Relaxed structures: InAl2NP2

Hydrostatic pressure was applied to InAl2NP2. The atoms and the lattice relaxed at each pressure.

InAl2NP2 (P3m1), relaxed in rSCAN (VASP):
{"group": "P3m1", "cell": {"a": 3.752, "c": 9.126}, "sites": [["Al", "1a", 0, 0, 0.0074], ["Al", "1b", "1/3", "2/3", 0.3602], ["In", "1c", "2/3", "1/3", 0.6372], ["N", "1b", "1/3", "2/3", 0.5649], ["P", "1a", 0, 0, 0.265], ["P", "1c", "2/3", "1/3", 0.9153]]}

InAl2NP2 (P3m1), at 4 GPa, relaxed in r2SCAN (VASP):
{"group": "P3m1", "cell": {"a": 3.71, "c": 9.033}, "sites": [["Al", "1a", 0, 0, 0.0073], ["Al", "1b", "1/3", "2/3", 0.3602], ["In", "1c", "2/3", "1/3", 0.6373], ["N", "1b", "1/3", "2/3", 0.5657], ["P", "1a", 0, 0, 0.2647], ["P", "1c", "2/3", "1/3", 0.9147]]}

InAl2NP2 (P3m1), at 4 GPa, relaxed in PBEsol (VASP):
{"group": "P3m1", "cell": {"a": 3.701, "c": 9.029}, "sites": [["Al", "1a", 0, 0, 0.0071], ["Al", "1b", "1/3", "2/3", 0.3609], ["In", "1c", "2/3", "1/3", 0.637], ["N", "1b", "1/3", "2/3", 0.5671], ["P", "1a", 0, 0, 0.2645], ["P", "1c", "2/3", "1/3", 0.9135]]}

InAl2NP2 (P3m1), at 4 GPa, relaxed in rSCAN (VASP):
{"group": "P3m1", "cell": {"a": 3.705, "c": 9.027}, "sites": [["Al", "1a", 0, 0, 0.0073], ["Al", "1b", "1/3", "2/3", 0.3603], ["In", "1c", "2/3", "1/3", 0.6374], ["N", "1b", "1/3", "2/3", 0.5657], ["P", "1a", 0, 0, 0.2646], ["P", "1c", "2/3", "1/3", 0.9146]]}

InAl2NP2 (P3m1), at 8 GPa, relaxed in r2SCAN (VASP):
{"group": "P3m1", "cell": {"a": 3.669, "c": 8.946}, "sites": [["Al", "1a", 0, 0, 0.0073], ["Al", "1b", "1/3", "2/3", 0.3603], ["In", "1c", "2/3", "1/3", 0.6374], ["N", "1b", "1/3", "2/3", 0.5664], ["P", "1a", 0, 0, 0.2643], ["P", "1c", "2/3", "1/3", 0.9143]]}

InAl2NP2 (P3m1), at 8 GPa, relaxed in PBEsol (VASP):
{"group": "P3m1", "cell": {"a": 3.659, "c": 8.94}, "sites": [["Al", "1a", 0, 0, 0.0071], ["Al", "1b", "1/3", "2/3", 0.361], ["In", "1c", "2/3", "1/3", 0.6371], ["N", "1b", "1/3", "2/3", 0.5678], ["P", "1a", 0, 0, 0.2641], ["P", "1c", "2/3", "1/3", 0.9129]]}

InAl2NP2 (P3m1), at 8 GPa, relaxed in rSCAN (VASP):
{"group": "P3m1", "cell": {"a": 3.665, "c": 8.939}, "sites": [["Al", "1a", 0, 0, 0.0073], ["Al", "1b", "1/3", "2/3", 0.3604], ["In", "1c", "2/3", "1/3", 0.6374], ["N", "1b", "1/3", "2/3", 0.5665], ["P", "1a", 0, 0, 0.2643], ["P", "1c", "2/3", "1/3", 0.9142]]}

InAl2NP2 (P3m1), at 16 GPa, relaxed in r2SCAN (VASP):
{"group": "P3m1", "cell": {"a": 3.6, "c": 8.802}, "sites": [["Al", "1a", 0, 0, 0.0074], ["Al", "1b", "1/3", "2/3", 0.3604], ["In", "1c", "2/3", "1/3", 0.6375], ["N", "1b", "1/3", "2/3", 0.5675], ["P", "1a", 0, 0, 0.2637], ["P", "1c", "2/3", "1/3", 0.9134]]}

InAl2NP2 (P3m1), at 16 GPa, relaxed in PBEsol (VASP):
{"group": "P3m1", "cell": {"a": 3.588, "c": 8.796}, "sites": [["Al", "1a", 0, 0, 0.0072], ["Al", "1b", "1/3", "2/3", 0.3613], ["In", "1c", "2/3", "1/3", 0.6372], ["N", "1b", "1/3", "2/3", 0.5689], ["P", "1a", 0, 0, 0.2634], ["P", "1c", "2/3", "1/3", 0.912]]}

InAl2NP2 (P3m1), at 16 GPa, relaxed in rSCAN (VASP):
{"group": "P3m1", "cell": {"a": 3.596, "c": 8.796}, "sites": [["Al", "1a", 0, 0, 0.0074], ["Al", "1b", "1/3", "2/3", 0.3606], ["In", "1c", "2/3", "1/3", 0.6374], ["N", "1b", "1/3", "2/3", 0.5676], ["P", "1a", 0, 0, 0.2637], ["P", "1c", "2/3", "1/3", 0.9134]]}
